Relaxed structures: PbBi2Te4

In a sheet of PbBi2Te4, a fraction x of the Bi atoms was replaced by Sb. Every composition used one cell of 21 atoms with 6 of these sites, and the atoms and the in-plane lattice relaxed.

A sheet of Pb3Bi5SbTe12, relaxed in r2SCAN:
21
Lattice="0 7.7049 0 -6.6726 -3.8524 0 0 0 24.4405" pbc="T T F"
Te -4.448 0 6.54
Te 0 0 6.54
Te -2.225 3.853 6.54
Bi -6.664 -1.289 8.212
Bi -2.232 -1.289 8.212
Bi -4.448 2.578 8.212
Te -4.448 -2.568 10.252
Te -2.224 1.284 10.263
Te 0 5.137 10.263
Pb -4.448 0.015 12.233
Pb -0.013 -0.008 12.233
Pb -2.211 3.845 12.233
Te -2.216 -1.28 14.207
Te -4.448 2.559 14.207
Te -0.008 2.573 14.207
Bi -2.224 1.284 16.201
Bi 0 5.137 16.201
Sb -4.448 -2.568 16.264
Te -6.595 -3.807 17.868
Te -4.448 -0.09 17.868
Te -2.302 3.897 17.868

A sheet of Pb3Bi5SbTe12, relaxed in PBEsol:
21
Lattice="0 7.6031 0 -6.5845 -3.8016 0 0 0 24.4405" pbc="T T F"
Te -4.39 0 6.584
Te 0 0 6.584
Te -2.195 3.802 6.584
Bi -6.581 -1.269 8.266
Bi -2.199 -1.269 8.266
Bi -4.39 2.539 8.266
Te -4.39 -2.534 10.283
Te -2.195 1.267 10.28
Te 0 5.069 10.28
Pb -4.39 0.012 12.235
Pb -0.01 -0.006 12.235
Pb -2.185 3.796 12.235
Te -6.581 -1.269 14.189
Te -2.199 -1.269 14.189
Te -4.39 2.539 14.189
Sb -4.39 -2.534 16.161
Bi -2.195 1.267 16.17
Bi 0 5.069 16.17
Te -6.501 -3.754 17.82
Te -4.39 -0.096 17.82
Te -2.278 3.85 17.82

A sheet of Pb3Bi2Sb4Te12, relaxed in r2SCAN:
21
Lattice="0.0004 7.6334 0 -6.6105 -3.817 0 0 0 24.1191" pbc="T T F"
Te -6.526 -3.766 6.431
Te -4.49 0.048 6.431
Te -2.205 3.717 6.431
Bi -2.21 -1.268 8.093
Sb -4.401 2.548 8.06
Sb 0 2.537 8.06
Te -4.403 -2.542 10.062
Te -2.204 1.268 10.062
Te -0.004 5.091 10.07
Pb -4.407 0 12.06
Pb -2.192 3.836 12.06
Pb -0.011 7.614 12.06
Te -2.199 6.359 14.049
Te -4.411 2.542 14.057
Te 0 2.549 14.057
Bi -6.603 1.268 16.026
Sb -4.413 -2.548 16.059
Sb -2.203 1.279 16.059
Te -6.609 -3.718 17.688
Te -4.324 -0.048 17.688
Te -2.288 3.765 17.688

A sheet of Pb3Bi2Sb4Te12, relaxed in PBEsol:
21
Lattice="0.0001 7.5321 0 -6.523 -3.7661 0 0 0 24.1191" pbc="T T F"
Te -6.436 -3.714 6.477
Te -4.434 0.049 6.477
Te -2.175 3.665 6.477
Bi -2.176 -1.254 8.106
Sb -4.347 2.512 8.132
Sb 0 2.509 8.132
Te -4.354 -2.514 10.083
Te -6.517 1.252 10.077
Te -2.174 1.262 10.083
Pb -4.349 0 12.06
Pb -2.166 3.781 12.06
Pb -0.009 7.517 12.06
Te -2.18 -1.252 14.042
Te -4.343 2.514 14.036
Te 0 2.505 14.036
Sb -4.35 -2.512 15.987
Bi -6.521 1.254 16.013
Sb -2.174 1.258 15.987
Te -6.522 -3.665 17.642
Te -4.263 -0.05 17.642
Te -2.261 3.714 17.642

A sheet of Pb3BiSb5Te12, relaxed in r2SCAN:
21
Lattice="0 7.609 0 -6.5896 -3.8045 0 0 0 24.0119" pbc="T T F"
Te -6.506 -3.756 6.372
Te -4.477 0.048 6.372
Te -2.197 3.708 6.372
Bi -2.197 -1.268 8.042
Sb -4.393 2.536 8.008
Sb 0 2.536 8.008
Te -4.391 -2.535 10.018
Te -2.197 1.266 10.018
Te -0.002 5.074 10.018
Pb -4.38 -0.008 12.021
Pb -0.013 -0.008 12.021
Pb -2.197 3.82 12.021
Te -2.197 -1.268 14.018
Te -4.393 2.536 14.025
Te 0 2.536 14.025
Sb -4.401 -2.541 15.984
Sb -6.582 1.264 15.984
Sb -2.197 1.277 15.984
Te -6.587 -3.803 17.605
Te -4.395 0.001 17.605
Te -2.197 3.802 17.605

A sheet of Pb3BiSb5Te12, relaxed in PBEsol:
21
Lattice="0 7.5094 0 -6.5033 -3.7547 0 0 0 24.0119" pbc="T T F"
Te -6.416 -3.704 6.418
Te -4.423 0.05 6.418
Te -2.168 3.654 6.418
Bi -2.168 -1.252 8.057
Sb -4.336 2.503 8.079
Sb 0 2.503 8.079
Te -4.341 -2.506 10.035
Te -6.498 1.248 10.035
Te -2.168 1.258 10.035
Pb -4.324 -0.007 12.021
Pb -0.012 -0.007 12.021
Pb -2.168 3.769 12.021
Te -2.168 -1.252 14.009
Te -4.336 2.503 14.005
Te 0 2.503 14.005
Sb -4.34 -2.506 15.932
Sb -6.499 1.249 15.932
Sb -2.168 1.257 15.932
Te -6.501 -3.753 17.558
Te -4.338 0.001 17.558
Te -2.168 3.752 17.558

A sheet of PbSb2Te4, relaxed in PBEsol:
21
Lattice="0 7.4851 0 -6.4823 -3.7425 0 0 0 23.9047" pbc="T T F"
Te -4.322 0 6.393
Te 0 0 6.393
Te -2.161 3.743 6.393
Sb -2.161 -1.248 8.027
Sb -4.322 2.495 8.027
Sb 0 2.495 8.027
Te -4.322 -2.495 9.959
Te -2.161 1.248 9.959
Te 0 4.99 9.959
Pb -4.322 0 11.952
Pb 0 0 11.952
Pb -2.161 3.743 11.952
Te -2.161 -1.248 13.946
Te -4.322 2.495 13.946
Te 0 2.495 13.946
Sb -4.322 -2.495 15.877
Sb -2.161 1.248 15.877
Sb 0 4.99 15.877
Te -4.322 0 17.511
Te 0 0 17.511
Te -2.161 3.743 17.511
